Computed properties of RuPtRhAl3 (Amm2)

RuPtRhAl3 was modelled from RuPtCuAl3 (Amm2; itself made from RuAl2 by substitution) by replacing Cu by Rh.

r2SCAN: meta-GGA DFT (our DFT code), gave the structure
HSE06: hybrid DFT (our DFT code), relaxed for itself

Computing times, on virtual CPUs of a shared AMD EPYC server
Method | k-points | One run
r2SCAN (our DFT code) | 9×10×10 | 80 s on 1 CPU
r2SCAN+SOC (our DFT code) | 9×10×10 | 2.4 min on 6 CPUs
HSE06 (our DFT code) | 7×8×8 | 71 s on 4 CPUs
HISS+SOC (our DFT code) | 7×8×8 | 2.9 min on 12 CPUs
One run is the wall time to compute the 6-atom cell from scratch, at fixed geometry with those k-points, plus any analysis of its bands, orbitals and charges, which differs between methods.

The plasma energy is the unscreened one, from the bands' slopes on the Fermi surface, which was sampled on a fine grid of its own, and not on the k-mesh. It is not the plasmon's energy, which is shifted by transitions between bands. Among metals that have been measured, Drude fits to optical data mostly come within 10% of such values for simple and noble metals. They are up to about 40% lower for transition metals and their compounds, and lower still for strongly correlated ones. The mean over directions is a root mean square. Spin-orbit coupling can matter with Pt: in tests on metals with 5d elements, it lowered the plasma energy by 5% typically and 17% at most. The product ρλ of resistivity and mean free path follows from the Fermi surface alone, which was sampled on a fine grid of its own, and not on the k-mesh. It assumes one mean free path λ for all electrons, and gives neither ρ nor λ by itself. The smaller it is, the less resistivity a thin film's or wire's surfaces add. As a guide to real films it is rough: among metals that have been measured, fits to resistivity against thickness match it for some, and are larger for most, at times tenfold. The mean over directions is a harmonic one. Spin-orbit coupling can matter with Pt: in tests on W and Pt, it raised ρλ by 10 to 25%. HSE06 tends to make a metal's bands too wide and its moments too large, so a GGA is often nearer to measurement.

data_RuPtRhAl3
_symmetry_space_group_name_H-M 'Amm2'
_symmetry_Int_Tables_number 38
_cell_length_a 4.123
_cell_length_b 4.151
_cell_length_c 9.893
_cell_angle_alpha 90
_cell_angle_beta 90
_cell_angle_gamma 90
loop_
_atom_site_label
_atom_site_fract_x
_atom_site_fract_y
_atom_site_fract_z
Al1 0 0 0.6532
Al2 0.5 0 0.156
Al3 0.5 0 0.8648
Rh1 0.5 0 0.5102
Ru1 0 0 0.0077
Pt1 0 0 0.3081

Property | r2SCAN | HSE06
Formation energy (eV/atom) | −0.780 | −0.920
Volume per atom (Å³) | 14.11 | 14.09
Drude plasma energy (mean over directions), in eV | 3.57 | n/a
Resistivity times mean free path, ρλ (mean over directions), in 10⁻¹⁶ Ω m² | 18.9 | n/a

It has no band gap in r2SCAN. It has none in HSE06 or HISS+SOC either. BLYP in the program VASP disagrees on the volume per atom, giving 15.28 Å³.

At 0 K, PBEsol in the program VASP finds no imaginary vibration at the zone centre, though the machine-learned potential PET-MAD-S 1.6 finds it unstable, with imaginary vibration in a supercell of 48 atoms (down to 28i cm⁻¹).